Monoclinic Li2N2SO5 from first principles

Li2N2SO5 was built from NaNO3 (R-3c) by replacing Na by Li, then replacing 16.7% of the O by S in an ordered pattern.

LDA: plane-wave DFT, gave the structure
HSE06: hybrid DFT, at the LDA geometry

Computing times, on virtual CPUs of a shared Intel Xeon (Granite Rapids) server
Method | k-points | One run
LDA | 9×9×9 | 3.3 min on 1 CPU
HSE06 | 5×5×5 | 5 min on 2 CPUs
One run is the wall time to compute the 10-atom cell from scratch, at fixed geometry with those k-points, plus any analysis of its bands, orbitals and charges, which differs between methods.

A machine-learned potential finds that this structure, once disturbed, distorts and gains at least 35 meV per atom. The HSE06 k-mesh misses a band edge, which was reached by a step of 0.10 eV along the LDA bands. The formation energy's elemental references include the S8 molecule.

The crystal is monoclinic, C2 (No. 5), with a = 8.690 Å, b = 4.820 Å, c = 5.882 Å, β = 120.1°. Its sites are N 2b (0, 0.218, 1/2), 2a (0, 0.760, 0); S 2b (0, 0.562, 1/2); O 4c (0.118, 0.087, 0.483), 4c (0.135, 0.886, 0.036), 2a (0, 0.499, 0); Li 4c (0.201, 0.257, 0.244). Li has 4 O at 1.99 to 2.25 and 1 S at 2.45 Å.

Property | LDA | HSE06
Band gap (eV) | 1.20 | 2.56
Formation energy (eV/atom) | −1.074 | n/a
Volume per atom (Å³) | 10.66 | n/a
Harmonic-mean electron mass (m_e) | 1.582 | n/a

In LDA the gap is indirect; the valence edge is mainly S p and O p; the conduction edge is mainly N p and O p. The machine-learned potential MACE-MPA-0 has no result, as it relaxes the crystal to another structure.